Crystal record: MgCd3Zn2S6 (C2)

MgCd3Zn2S6 was built from Cd2ZnS3 (I-4m2; itself made from CdS by substitution) by replacing 25% of the Cd by Mg in an ordered pattern.

The geometry is from PBEsol (VASP, 450 eV cutoff) under symmetry constraints. Single-point runs followed with r2SCAN (VASP).

Computing times, on virtual CPUs of a shared Intel Xeon server
Method | k-points | One run
PBEsol (VASP) | 4×4×4 | 3.2 min on 1 CPU
r2SCAN (VASP) | 4×4×4 | 12 min on 2 CPUs
One run is the wall time to compute the 12-atom cell from scratch, at fixed geometry with those k-points, plus any analysis of its bands, orbitals and charges, which differs between methods.

The formation energy's elemental references include the S8 molecule.

The crystal is monoclinic (C2). Its primitive cell in extended XYZ format, in Å:
12
Lattice="3.9668 0 3.9708 -3.9654 0 3.9694 -1.9834 -8.5519 -1.9854" pbc="T T T"
S 1.987 -1.236 3.963
S -1.986 -1.236 3.978
S -0.005 -4.318 2.037
S 0.006 -4.318 5.904
S -2.029 -7.277 0.001
S -1.936 -7.277 3.969
Zn 1.983 -8.53 1.985
Zn -1.983 -8.535 1.985
Mg 0.001 -5.792 3.97
Cd 0 -5.791 0
Cd 1.983 -2.786 1.985
Cd -1.983 -2.768 1.985

Mg has 4 S at 2.43 to 2.44 Å; Zn has 4 S at 2.35 Å; Cd has 4 S at 2.51 to 2.52 Å.

Property | Method and value
Band gap (eV) | PBEsol gives 1.59, r2SCAN gives 2.22
Formation energy (eV/atom) | PBEsol gives −0.803
Volume per atom (Å³) | PBEsol gives 22.44
Mean static permittivity | PBEsol gives 9.0
Bulk modulus (GPa) | PBEsol gives 66
Harmonic-mean electron mass (m_e) | PBEsol gives 0.162
Harmonic-mean hole mass (m_e) | PBEsol gives 0.40
Long-wavelength refractive index | PBEsol gives 2.41

In PBEsol the gap is direct in this ordered cell; the valence edge is mainly S p; the conduction edge is mainly S s and Cd s.

At 0 K, PBEsol finds no imaginary vibration at the zone centre.